Triclinic In5AlAs4P2 from first principles

This crystal was modelled from In5AlAs6 (R3; itself made from InAs by substitution) by replacing 33.3% of the As by P in an ordered pattern.

Method
HSE06: hybrid DFT (VASP), gave the structure
r2SCAN: meta-GGA DFT (VASP), relaxed for itself

Computing times, on virtual CPUs of a shared Intel Xeon server
Method | k-points | One run
HSE06 (VASP) | 2×2×2 | 7.5 min on 8 CPUs
r2SCAN (VASP) | 4×4×4 | 2.9 min on 6 CPUs
One run is the wall time to compute the 12-atom cell from scratch, at fixed geometry with those k-points, plus any analysis of its bands, orbitals and charges, which differs between methods. Semilocal runs correct the energies, forces and stresses of HSE06 (VASP) for a coarse k-mesh, and a single run's time leaves them out.

The formation energy's elemental references include orthorhombic P. The HSE06 k-mesh is coarse, which can put its gap about 0.05 eV off.

Structure
The crystal is triclinic (P1). Its primitive cell in POSCAR format:
In5AlAs4P2
1.0
3.6459 2.0973 6.9106
-3.6392 2.0906 6.909
-0.0024 -4.2086 6.9161
Al As P In
1 4 2 5
Direct
0.6633 0.6568 0.6741
0.3057 0.9416 0.6297
0.4594 0.4561 0.4568
0.9449 0.6304 0.3085
0.7823 0.7855 0.787
0.1274 0.13 0.1251
0.6297 0.3058 0.9437
0.1624 0.836 0.4966
0.9979 0.0119 0.0014
0.5002 0.1673 0.8384
0.3395 0.3296 0.325
0.8382 0.5 0.1649

Stability
At 0 K, the machine-learned potential PET-OMAD-S finds no imaginary vibration at the zone centre. Its HSE06 energy of mixing from In5AlAs6 and In5AlP6 in the R3 structure is +4 meV/atom.

Properties
Property | Method and value
Band gap (eV) | HSE06 gives 1.16, r2SCAN gives 0.82
Formation energy (eV/atom) | HSE06 gives −0.393, r2SCAN gives −0.417
Volume per atom (Å³) | HSE06 gives 26.45, r2SCAN gives 26.50

In HSE06 the gap is direct; the valence edge is mainly As p and P p; the conduction edge is mainly In s and As s. PBEsol in the program GPAW disagrees on the band gap, giving 0.35 eV. The machine-learned potential PET-OMAD-S disagrees on the formation energy, giving −0.235 eV/atom. The tight-binding model GFN1-xTB has no result, as it failed a test of convergence.